Relaxed structures: Hf7ZrC3N5

The amount of O in Hf7ZrC3N5 was varied, by putting it in place of one N atom (site 1 of 5) in cells of 64 and 16 atoms. In each cell the atoms and the lattice relaxed.

Hf7ZrC3N5 (P3m1), relaxed in PBEsol (our DFT code):
{"group": "P3m1", "cell": {"a": 3.164, "c": 21.788}, "sites": [["C", "1a", 0, 0, 0.0013], ["C", "1a", 0, 0, 0.4977], ["C", "1a", 0, 0, 0.7506], ["Hf", "1b", "1/3", "2/3", 0.0615], ["Hf", "1b", "1/3", "2/3", 0.3117], ["Hf", "1b", "1/3", "2/3", 0.8121], ["Hf", "1c", "2/3", "1/3", 0.1876], ["Hf", "1c", "2/3", "1/3", 0.4378], ["Hf", "1c", "2/3", "1/3", 0.6889], ["Hf", "1c", "2/3", "1/3", 0.9391], ["N", "1a", 0, 0, 0.1276], ["N", "1a", 0, 0, 0.2496], ["N", "1a", 0, 0, 0.3717], ["N", "1a", 0, 0, 0.6256], ["N", "1a", 0, 0, 0.876], ["Zr", "1b", "1/3", "2/3", 0.5614]]}

Hf7ZrC3N5 (P3m1), relaxed in optB88-vdW (VASP):
{"group": "P3m1", "cell": {"a": 3.186, "c": 22.012}, "sites": [["C", "1a", 0, 0, 0.0014], ["C", "1a", 0, 0, 0.4976], ["C", "1a", 0, 0, 0.7507], ["Hf", "1b", "1/3", "2/3", 0.0614], ["Hf", "1b", "1/3", "2/3", 0.3115], ["Hf", "1b", "1/3", "2/3", 0.812], ["Hf", "1c", "2/3", "1/3", 0.1876], ["Hf", "1c", "2/3", "1/3", 0.4378], ["Hf", "1c", "2/3", "1/3", 0.689], ["Hf", "1c", "2/3", "1/3", 0.9392], ["N", "1a", 0, 0, 0.1276], ["N", "1a", 0, 0, 0.2496], ["N", "1a", 0, 0, 0.3715], ["N", "1a", 0, 0, 0.6258], ["N", "1a", 0, 0, 0.8761], ["Zr", "1b", "1/3", "2/3", 0.5612]]}

Hf7ZrC3N5 (P3m1), relaxed in HSE06 (our DFT code):
{"group": "P3m1", "cell": {"a": 3.181, "c": 21.909}, "sites": [["C", "1a", 0, 0, 0.0014], ["C", "1a", 0, 0, 0.4979], ["C", "1a", 0, 0, 0.7505], ["Hf", "1b", "1/3", "2/3", 0.0611], ["Hf", "1b", "1/3", "2/3", 0.3114], ["Hf", "1b", "1/3", "2/3", 0.8118], ["Hf", "1c", "2/3", "1/3", 0.188], ["Hf", "1c", "2/3", "1/3", 0.4384], ["Hf", "1c", "2/3", "1/3", 0.6886], ["Hf", "1c", "2/3", "1/3", 0.9392], ["N", "1a", 0, 0, 0.1279], ["N", "1a", 0, 0, 0.2497], ["N", "1a", 0, 0, 0.3715], ["N", "1a", 0, 0, 0.6253], ["N", "1a", 0, 0, 0.8759], ["Zr", "1b", "1/3", "2/3", 0.5612]]}

Hf7ZrC3N5 (P3m1), relaxed in HISS (our DFT code):
{"group": "P3m1", "cell": {"a": 3.173, "c": 21.873}, "sites": [["C", "1a", 0, 0, 0.0015], ["C", "1a", 0, 0, 0.4978], ["C", "1a", 0, 0, 0.7505], ["Hf", "1b", "1/3", "2/3", 0.0612], ["Hf", "1b", "1/3", "2/3", 0.3113], ["Hf", "1b", "1/3", "2/3", 0.8118], ["Hf", "1c", "2/3", "1/3", 0.1881], ["Hf", "1c", "2/3", "1/3", 0.4383], ["Hf", "1c", "2/3", "1/3", 0.6888], ["Hf", "1c", "2/3", "1/3", 0.9395], ["N", "1a", 0, 0, 0.128], ["N", "1a", 0, 0, 0.2497], ["N", "1a", 0, 0, 0.3714], ["N", "1a", 0, 0, 0.6253], ["N", "1a", 0, 0, 0.876], ["Zr", "1b", "1/3", "2/3", 0.5609]]}

O substituting for N (site 1 of 5) in Hf7ZrC3N5 (P3m1), 5% O, relaxed in r2SCAN (our DFT code):
{"group": "P3m1", "cell": {"a": 6.364, "c": 21.973}, "sites": [["C", "1a", 0, 0, 0.003], ["C", "1a", 0, 0, 0.4974], ["C", "1a", 0, 0, 0.7508], ["C", "3d", 0, 0.5, 0.7507], ["C", "3d", 0.0001, 0.5, 0.4976], ["C", "3d", 0.0004, 0.5002, 0.0011], ["Hf", "1b", "1/3", "2/3", 0.1871], ["Hf", "1b", "1/3", "2/3", 0.4383], ["Hf", "1b", "1/3", "2/3", 0.689], ["Hf", "1b", "1/3", "2/3", 0.9383], ["Hf", "1c", "2/3", "1/3", 0.0613], ["Hf", "1c", "2/3", "1/3", 0.3124], ["Hf", "1c", "2/3", "1/3", 0.8117], ["Hf", "3d", 0.1667, 0.3333, 0.8117], ["Hf", "3d", "1/6", 0.3333, 0.3114], ["Hf", "3d", 0.1692, 0.3384, 0.0594], ["Hf", "3d", 0.3333, 0.1667, 0.689], ["Hf", "3d", 0.3334, 0.1667, 0.939], ["Hf", "3d", 0.3335, 0.1668, 0.4383], ["Hf", "3d", 0.339, 0.1695, 0.1898], ["N", "1a", 0, 0, 0.2481], ["N", "1a", 0, 0, 0.371], ["N", "1a", 0, 0, 0.6258], ["N", "1a", 0, 0, 0.8766], ["N", "3d", 0, 0.5, 0.3714], ["N", "3d", 0.0001, 0.5001, 0.8759], ["N", "3d", 0.5, 0, 0.6258], ["N", "3d", 0.5001, 0.0001, 0.2498], ["N", "3d", 0.5001, 0.0001, 0.1277], ["O", "1a", 0, 0, 0.1283], ["Zr", "1c", "2/3", "1/3", 0.5611], ["Zr", "3d", 0.1667, 0.3333, 0.5611]]}

O substituting for N (site 1 of 5) in Hf7ZrC3N5 (P3m1), 5% O, relaxed in PBEsol (our DFT code):
{"group": "P3m1", "cell": {"a": 6.329, "c": 21.798}, "sites": [["C", "1a", 0, 0, 0.0027], ["C", "1a", 0, 0, 0.4977], ["C", "1a", 0, 0, 0.7507], ["C", "3d", 0, 0.5, 0.4978], ["C", "3d", 0, 0.5, 0.7506], ["C", "3d", 0.0006, 0.5003, 0.001], ["Hf", "1b", "1/3", "2/3", 0.1871], ["Hf", "1b", "1/3", "2/3", 0.4382], ["Hf", "1b", "1/3", "2/3", 0.6887], ["Hf", "1b", "1/3", "2/3", 0.938], ["Hf", "1c", "2/3", "1/3", 0.0615], ["Hf", "1c", "2/3", "1/3", 0.3126], ["Hf", "1c", "2/3", "1/3", 0.8119], ["Hf", "3d", 0.1667, 0.3334, 0.812], ["Hf", "3d", 0.1667, 0.3334, 0.3117], ["Hf", "3d", 0.169, 0.338, 0.0597], ["Hf", "3d", 0.3333, 0.1667, 0.6887], ["Hf", "3d", 0.3334, 0.1667, 0.9386], ["Hf", "3d", 0.3335, 0.1668, 0.4382], ["Hf", "3d", 0.3385, 0.1692, 0.1895], ["N", "1a", 0, 0, 0.2482], ["N", "1a", 0, 0, 0.3712], ["N", "1a", 0, 0, 0.6257], ["N", "1a", 0, 0, 0.8765], ["N", "3d", 0.0002, 0.5001, 0.3717], ["N", "3d", 0.5, 0, 0.8759], ["N", "3d", 0.5, 0, 0.6256], ["N", "3d", 0.5, 0, 0.1276], ["N", "3d", 0.5003, 0.0006, 0.2498], ["O", "1a", 0, 0, 0.1283], ["Zr", "1c", "2/3", "1/3", 0.5615], ["Zr", "3d", 0.1667, 0.3333, 0.5615]]}

O substituting for N (site 1 of 5) in Hf7ZrC3N5 (P3m1), 20% O, relaxed in r2SCAN (our DFT code):
16
Lattice="3.1831 0 0 -1.5915 2.7566 0 0 0 22.0223" pbc="T T T"
C 0 0 0.033
Hf 0 1.838 1.233
O 0 0 2.832
Hf 1.592 0.919 4.241
N 0 0 5.494
Hf 0 1.838 6.906
N 0 0 8.178
Hf 1.592 0.919 9.674
C 0 0 10.962
Zr 0 1.838 12.36
N 0 0 13.779
Hf 1.592 0.919 15.171
C 0 0 16.526
Hf 0 1.838 17.853
N 0 0 19.289
Hf 1.592 0.919 20.636

O substituting for N (site 1 of 5) in Hf7ZrC3N5 (P3m1), 20% O, relaxed in PBEsol (our DFT code):
16
Lattice="3.1662 0 0 -1.5831 2.742 0 0 0 21.8335" pbc="T T T"
C 0 0 0.031
Hf 0 1.828 1.236
O 0 0 2.805
Hf 1.583 0.914 4.194
N 0 0 5.444
Hf 0 1.828 6.848
N 0 0 8.115
Hf 1.583 0.914 9.584
C 0 0 10.872
Zr 0 1.828 12.262
N 0 0 13.658
Hf 1.583 0.914 15.034
C 0 0 16.384
Hf 0 1.828 17.708
N 0 0 19.124
Hf 1.583 0.914 20.453

O substituting for N (site 1 of 5) in Hf7ZrC3N5 (P3m1), 20% O, relaxed in optB88-vdW (VASP):
16
Lattice="3.1874 0 0 -1.5937 2.7604 0 0 0 22.0663" pbc="T T T"
C 0 0 0.032
Hf 0 1.84 1.245
O 0 0 2.834
Hf 1.594 0.92 4.24
N 0 0 5.503
Hf 0 1.84 6.92
N 0 0 8.198
Hf 1.594 0.92 9.689
C 0 0 10.985
Zr 0 1.84 12.389
N 0 0 13.809
Hf 1.594 0.92 15.197
C 0 0 16.56
Hf 0 1.84 17.894
N 0 0 19.328
Hf 1.594 0.92 20.674

O substituting for N (site 1 of 5) in Hf7ZrC3N5 (P3m1), 20% O, relaxed in HSE06 (our DFT code):
16
Lattice="3.1815 0 0 -1.5908 2.7553 0 0 0 21.9759" pbc="T T T"
C 0 0 0.033
Hf 0 1.837 1.234
O 0 0 2.831
Hf 1.591 0.918 4.234
N 0 0 5.486
Hf 0 1.837 6.895
N 0 0 8.162
Hf 1.591 0.918 9.66
C 0 0 10.947
Zr 0 1.837 12.334
N 0 0 13.739
Hf 1.591 0.918 15.129
C 0 0 16.486
Hf 0 1.837 17.809
N 0 0 19.247
Hf 1.591 0.918 20.593

O substituting for N (site 1 of 5) in Hf7ZrC3N5 (P3m1), 20% O, relaxed in HISS (our DFT code):
16
Lattice="3.1734 0 0 -1.5867 2.7482 0 0 0 21.9382" pbc="T T T"
C 0 0 0.034
Hf 0 1.832 1.232
O 0 0 2.826
Hf 1.587 0.916 4.228
N 0 0 5.478
Hf 0 1.832 6.88
N 0 0 8.144
Hf 1.587 0.916 9.641
C 0 0 10.926
Zr 0 1.832 12.306
N 0 0 13.715
Hf 1.587 0.916 15.109
C 0 0 16.459
Hf 0 1.832 17.778
N 0 0 19.215
Hf 1.587 0.916 20.566
